Crystal record: CuZnO2 (F-43m)

CuZnO2 was modelled from CdZnO2 (P-4m2; itself made from ZnO by substitution) by replacing Cd by Cu, then rearranging the Zn and Cu atoms into a pattern of space group F-43m.

How was it computed?
We optimised the atoms and lattice with plane-wave PBE in Quantum ESPRESSO, keeping the symmetry. For comparison we relaxed it with the machine-learned potential SevenNet-0.

Computing times, on virtual CPUs of a shared server
Method | k-points | One run
PBE (Quantum ESPRESSO) | 6×6×6 | 2 min on 8 CPUs
r2SCAN (VASP) | 6×6×6 | not given
SevenNet-0 | n/a | 1 s on 1 CPU
One run is the wall time to compute the 16-atom cell from scratch, at fixed geometry with those k-points, plus any analysis of its bands, orbitals and charges, which differs between methods.

The density of states is a broadened average over interpolated bands, and can be 20% or more from the value at the Fermi level itself.

Where are the atoms?
The crystal is cubic (F-43m). Its primitive cell in extended XYZ format, in Å:
16
Lattice="0 6.4727 0 -6.4727 0 0 3.2363 3.2363 4.5769" pbc="T T T"
O 0 1.618 1.145
O -3.236 1.618 1.137
O 0 4.854 1.153
O -3.236 4.854 1.145
O 1.612 6.467 3.434
O -1.612 6.467 3.434
O 1.612 3.242 3.434
O -1.612 3.242 3.434
Zn 1.618 8.091 2.289
Zn -1.618 8.091 2.289
Zn 0 6.473 0.001
Zn 0 3.236 0.001
Cu -4.825 4.854 2.269
Cu -1.648 4.854 2.269
Cu -3.236 6.443 0.022
Cu -3.236 3.266 0.022

What does the calculation predict?
Property | Method and value
Formation energy (eV/atom) | PBE gives −0.872, SevenNet-0 gives −0.930
Volume per atom (Å³) | PBE gives 11.98, SevenNet-0 gives 12.05
Bulk modulus (GPa) | SevenNet-0 gives 128
Density of states within 0.4 eV of E_F (states/eV per atom) | PBE gives 0.69

It has no band gap in PBE, and the states at the Fermi level are mainly Cu d and O p.

What is known of its stability?
At 0 K, SevenNet-0 finds no imaginary vibration at the zone centre.